Relaxed structures: MgInZr8Cu2

In MgInZr8Cu2, every Cu atom was replaced by Ag or Au. Each began in the structure of MgInZr8Cu2, and the atoms and the lattice relaxed within its symmetry.

MgInZr8Ag2 (I4/mmm), relaxed in PBEsol (doubtful: it relaxed to a cell whose proportions differ from the given one's by over 8%):
{"group": "I4/mmm", "cell": {"a": 4.342, "c": 26.832}, "sites": [["Ag", "4d", 0, 0.5, 0.25], ["In", "2a", 0, 0, 0], ["Mg", "2b", 0, 0, 0.5], ["Zr", "4e", 0, 0, 0.1723], ["Zr", "4e", 0, 0, 0.3276], ["Zr", "8g", 0, 0.5, 0.0884]]}

MgInZr8Ag2 (I4/mmm), relaxed in HISS:
{"group": "I4/mmm", "cell": {"a": 4.62, "c": 24.948}, "sites": [["Ag", "4d", 0, 0.5, 0.25], ["In", "2a", 0, 0, 0], ["Mg", "2b", 0, 0, 0.5], ["Zr", "4e", 0, 0, 0.1702], ["Zr", "4e", 0, 0, 0.3294], ["Zr", "8g", 0, 0.5, 0.0867]]}

MgInZr8Au2 (I4/mmm), relaxed in PBEsol:
{"group": "I4/mmm", "cell": {"a": 4.466, "c": 25.497}, "sites": [["Au", "4d", 0, 0.5, 0.25], ["In", "2a", 0, 0, 0], ["Mg", "2b", 0, 0, 0.5], ["Zr", "4e", 0, 0, 0.1741], ["Zr", "4e", 0, 0, 0.3255], ["Zr", "8g", 0, 0.5, 0.0878]]}

MgInZr8Au2 (I4/mmm), relaxed in HSE06:
{"group": "I4/mmm", "cell": {"a": 4.618, "c": 24.737}, "sites": [["Au", "4d", 0, 0.5, 0.25], ["In", "2a", 0, 0, 0], ["Mg", "2b", 0, 0, 0.5], ["Zr", "4e", 0, 0, 0.1727], ["Zr", "4e", 0, 0, 0.3265], ["Zr", "8g", 0, 0.5, 0.0877]]}

MgInZr8Au2 (I4/mmm), relaxed in HISS:
{"group": "I4/mmm", "cell": {"a": 4.687, "c": 24.032}, "sites": [["Au", "4d", 0, 0.5, 0.25], ["In", "2a", 0, 0, 0], ["Mg", "2b", 0, 0, 0.5], ["Zr", "4e", 0, 0, 0.1724], ["Zr", "4e", 0, 0, 0.3275], ["Zr", "8g", 0, 0.5, 0.0865]]}

MgInZr8Ag2 (I4/mmm), held on the lattice of MgInZr8Cu2, relaxed in r2SCAN:
{"group": "I4/mmm", "cell": {"a": 4.487, "c": 25.051}, "sites": [["Ag", "4d", 0, 0.5, 0.25], ["In", "2a", 0, 0, 0], ["Mg", "2b", 0, 0, 0.5], ["Zr", "4e", 0, 0, 0.1719], ["Zr", "4e", 0, 0, 0.3275], ["Zr", "8g", 0, 0.5, 0.0865]]}

MgInZr8Ag2 (I4/mmm), held on the lattice of MgInZr8Cu2, relaxed in PBEsol:
{"group": "I4/mmm", "cell": {"a": 4.405, "c": 25.051}, "sites": [["Ag", "4d", 0, 0.5, 0.25], ["In", "2a", 0, 0, 0], ["Mg", "2b", 0, 0, 0.5], ["Zr", "4e", 0, 0, 0.1722], ["Zr", "4e", 0, 0, 0.3273], ["Zr", "8g", 0, 0.5, 0.0863]]}

MgInZr8Ag2 (I4/mmm), held on the lattice of MgInZr8Cu2, relaxed in HISS:
{"group": "I4/mmm", "cell": {"a": 4.564, "c": 24.479}, "sites": [["Ag", "4d", 0, 0.5, 0.25], ["In", "2a", 0, 0, 0], ["Mg", "2b", 0, 0, 0.5], ["Zr", "4e", 0, 0, 0.1701], ["Zr", "4e", 0, 0, 0.3293], ["Zr", "8g", 0, 0.5, 0.0858]]}
